Relaxed structures: NiO

A uniaxial stress strained NiO along [0001]. Positive strain is tensile. The atoms and the rest of the lattice relaxed, so that the only stress is the imposed one.

NiO (R-3m), -2.4% uniaxial strain along [0001], spin-polarized, relaxed in PBEsol (VASP):
{"group": "R-3m", "cell": {"a": 2.95, "c": 6.919}, "sites": [["Ni", "3a", 0, 0, 0], ["O", "3b", 0, 0, 0.5]]}

NiO (R-3m), -1.2% uniaxial strain along [0001], spin-polarized, relaxed in PBEsol (VASP):
{"group": "R-3m", "cell": {"a": 2.936, "c": 7.004}, "sites": [["Ni", "3a", 0, 0, 0], ["O", "3b", 0, 0, 0.5]]}

NiO (R-3m), +1.2% uniaxial strain along [0001], spin-polarized, relaxed in PBEsol (VASP):
{"group": "R-3m", "cell": {"a": 2.91, "c": 7.174}, "sites": [["Ni", "3a", 0, 0, 0], ["O", "3b", 0, 0, 0.5]]}

NiO (R-3m), +2.4% uniaxial strain along [0001], spin-polarized, relaxed in PBEsol (VASP):
{"group": "R-3m", "cell": {"a": 2.896, "c": 7.26}, "sites": [["Ni", "3a", 0, 0, 0], ["O", "3b", 0, 0, 0.5]]}

NiO (R-3m), +2.4% uniaxial strain along [0001], other dimensions held, spin-polarized, relaxed in PBEsol (VASP):
{"group": "R-3m", "cell": {"a": 2.923, "c": 7.26}, "sites": [["Ni", "3a", 0, 0, 0], ["O", "3b", 0, 0, 0.5]]}
